Relaxed structures: Sc3Rh4Ga

One point defect at a time was put into Sc3Rh4Ga: Sc vacancy (8-fold site); Ga-on-Sc antisite (14-fold site); Ga vacancy. The perfect cell has 32 atoms. Its lattice was held, and the atoms relaxed.

Sc3Rh4Ga (R-3m), relaxed in r2SCAN:
{"group": "R-3m", "cell": {"a": 4.457, "c": 21.843}, "sites": [["Ga", "3b", 0, 0, 0.5], ["Rh", "6c", 0, 0, 0.1251], ["Rh", "6c", 0, 0, 0.3763], ["Sc", "3a", 0, 0, 0], ["Sc", "6c", 0, 0, 0.2456]]}

Sc3Rh4Ga (R-3m), relaxed in PBEsol:
{"group": "R-3m", "cell": {"a": 4.428, "c": 21.693}, "sites": [["Ga", "3b", 0, 0, 0.5], ["Rh", "6c", 0, 0, 0.1251], ["Rh", "6c", 0, 0, 0.3762], ["Sc", "3a", 0, 0, 0], ["Sc", "6c", 0, 0, 0.2459]]}

Sc3Rh4Ga (R-3m), relaxed in r2SCAN+SOC:
{"group": "R-3m", "cell": {"a": 4.457, "c": 21.841}, "sites": [["Ga", "3b", 0, 0, 0.5], ["Rh", "6c", 0, 0, 0.1251], ["Rh", "6c", 0, 0, 0.3763], ["Sc", "3a", 0, 0, 0], ["Sc", "6c", 0, 0, 0.2456]]}

A neutral Sc vacancy (8-fold site) in Sc3Rh4Ga (R-3m), 32-atom cell, relaxed in r2SCAN:
{"group": "R-3m", "cell": {"a": 8.914, "c": 21.843}, "sites": [["Ga", "3b", 0, 0, 0.5], ["Ga", "9d", 0, 0.5, 0.5], ["Rh", "6c", 0, 0, 0.1271], ["Rh", "6c", 0, 0, 0.3784], ["Rh", "18h", 0.0022, 0.5011, 0.3764], ["Rh", "18h", 0.0029, 0.5014, 0.126], ["Sc", "6c", 0, 0, 0.2459], ["Sc", "9e", 0, 0.5, 0], ["Sc", "18h", 0.0115, 0.5057, 0.7518]]}

A neutral Sc vacancy (8-fold site) in Sc3Rh4Ga (R-3m), 32-atom cell, relaxed in PBEsol:
{"group": "R-3m", "cell": {"a": 8.855, "c": 21.693}, "sites": [["Ga", "3b", 0, 0, 0.5], ["Ga", "9d", 0, 0.5, 0.5], ["Rh", "6c", 0, 0, 0.1266], ["Rh", "6c", 0, 0, 0.3781], ["Rh", "18h", 0.0013, 0.5006, 0.3761], ["Rh", "18h", 0.0027, 0.5013, 0.1259], ["Sc", "6c", 0, 0, 0.2461], ["Sc", "9e", 0, 0.5, 0], ["Sc", "18h", 0.011, 0.5055, 0.7516]]}

A neutral Sc vacancy (8-fold site) in Sc3Rh4Ga (R-3m), 32-atom cell, relaxed in r2SCAN+SOC:
{"group": "R-3m", "cell": {"a": 8.915, "c": 21.841}, "sites": [["Ga", "3b", 0, 0, 0.5], ["Ga", "9d", 0, 0.5, 0.5], ["Rh", "6c", 0, 0, 0.127], ["Rh", "6c", 0, 0, 0.3783], ["Rh", "18h", 0.0022, 0.5011, 0.3764], ["Rh", "18h", 0.0029, 0.5014, 0.126], ["Sc", "6c", 0, 0, 0.2459], ["Sc", "9e", 0, 0.5, 0], ["Sc", "18h", 0.0114, 0.5057, 0.7518]]}

A neutral Ga-on-Sc antisite (14-fold site) in Sc3Rh4Ga (R-3m), 32-atom cell, relaxed in r2SCAN:
{"group": "R3m", "cell": {"a": 8.914, "c": 21.843}, "sites": [["Ga", "3a", 0, 0, 0.4998], ["Ga", "3a", 0, 0, 0.7463], ["Ga", "9b", 0.1681, 0.3362, 0.8344], ["Rh", "3a", 0, 0, 0.1256], ["Rh", "3a", 0, 0, 0.3768], ["Rh", "3a", 0, 0, 0.6231], ["Rh", "3a", 0, 0, 0.8674], ["Rh", "9b", 0.0029, 0.5015, 0.378], ["Rh", "9b", 0.1667, 0.3333, 0.2089], ["Rh", "9b", 0.1669, 0.3337, 0.9576], ["Rh", "9b", 0.1721, 0.3442, 0.4578], ["Sc", "3a", 0, 0, 0.247], ["Sc", "3a", 0, 0, 0.9996], ["Sc", "9b", 0.1676, 0.3351, 0.0883], ["Sc", "9b", 0.1683, 0.3365, 0.5785], ["Sc", "9b", 0.1693, 0.3385, 0.3347]]}

A neutral Ga-on-Sc antisite (14-fold site) in Sc3Rh4Ga (R-3m), 32-atom cell, relaxed in PBEsol:
{"group": "R3m", "cell": {"a": 8.855, "c": 21.693}, "sites": [["Ga", "3a", 0, 0, 0.2461], ["Ga", "3a", 0, 0, 0.9997], ["Ga", "9b", 0.1682, 0.3364, 0.3345], ["Rh", "3a", 0, 0, 0.1231], ["Rh", "3a", 0, 0, 0.3675], ["Rh", "3a", 0, 0, 0.6255], ["Rh", "3a", 0, 0, 0.8766], ["Rh", "9b", 0.0026, 0.5013, 0.8778], ["Rh", "9b", 0.1668, 0.3336, 0.7089], ["Rh", "9b", 0.1669, 0.3338, 0.4578], ["Rh", "9b", 0.172, 0.3439, 0.9578], ["Sc", "3a", 0, 0, 0.4996], ["Sc", "3a", 0, 0, 0.7471], ["Sc", "9b", 0.1676, 0.3352, 0.588], ["Sc", "9b", 0.1683, 0.3366, 0.0788], ["Sc", "9b", 0.1691, 0.3382, 0.8346]]}

A neutral Ga-on-Sc antisite (14-fold site) in Sc3Rh4Ga (R-3m), 32-atom cell, relaxed in r2SCAN+SOC:
{"group": "R3m", "cell": {"a": 8.915, "c": 21.841}, "sites": [["Ga", "3a", 0, 0, 0.2463], ["Ga", "3a", 0, 0, 0.9998], ["Ga", "9b", 0.1681, 0.3362, 0.3344], ["Rh", "3a", 0, 0, 0.1231], ["Rh", "3a", 0, 0, 0.3675], ["Rh", "3a", 0, 0, 0.6257], ["Rh", "3a", 0, 0, 0.8768], ["Rh", "9b", 0, 0.5, 0.3755], ["Rh", "9b", 0.003, 0.5015, 0.878], ["Rh", "9b", 0.1669, 0.3337, 0.4576], ["Rh", "9b", 0.1721, 0.3442, 0.9578], ["Sc", "3a", 0, 0, 0.4996], ["Sc", "3a", 0, 0, 0.747], ["Sc", "9b", 0.1676, 0.3351, 0.5883], ["Sc", "9b", 0.1683, 0.3365, 0.0785], ["Sc", "9b", 0.1692, 0.3385, 0.8347]]}

A neutral Ga vacancy in Sc3Rh4Ga (R-3m), 32-atom cell, relaxed in r2SCAN:
{"group": "R-3m", "cell": {"a": 8.914, "c": 21.843}, "sites": [["Ga", "9e", 0, 0.5, 0], ["Rh", "6c", 0, 0, 0.1256], ["Rh", "6c", 0, 0, 0.3754], ["Rh", "18h", 0.0022, 0.5011, 0.1233], ["Rh", "18h", 0.0062, 0.5031, 0.3757], ["Sc", "3b", 0, 0, 0.5], ["Sc", "6c", 0, 0, 0.2544], ["Sc", "9d", 0, 0.5, 0.5], ["Sc", "18h", 0.0058, 0.5029, 0.744]]}

A neutral Ga vacancy in Sc3Rh4Ga (R-3m), 32-atom cell, relaxed in PBEsol:
{"group": "R-3m", "cell": {"a": 8.855, "c": 21.693}, "sites": [["Ga", "9d", 0, 0.5, 0.5], ["Rh", "6c", 0, 0, 0.1246], ["Rh", "6c", 0, 0, 0.3747], ["Rh", "18h", 0.002, 0.501, 0.6235], ["Rh", "18h", 0.0051, 0.5025, 0.8756], ["Sc", "3a", 0, 0, 0], ["Sc", "6c", 0, 0, 0.2458], ["Sc", "9e", 0, 0.5, 0], ["Sc", "18h", 0.0057, 0.5028, 0.2443]]}

A neutral Ga vacancy in Sc3Rh4Ga (R-3m), 32-atom cell, relaxed in r2SCAN+SOC:
{"group": "R-3m", "cell": {"a": 8.915, "c": 21.841}, "sites": [["Ga", "9d", 0, 0.5, 0.5], ["Rh", "6c", 0, 0, 0.1246], ["Rh", "6c", 0, 0, 0.3744], ["Rh", "18h", 0.0022, 0.5011, 0.6233], ["Rh", "18h", 0.0061, 0.5031, 0.8757], ["Sc", "3a", 0, 0, 0], ["Sc", "6c", 0, 0, 0.2456], ["Sc", "9e", 0, 0.5, 0], ["Sc", "18h", 0.0058, 0.5029, 0.244]]}
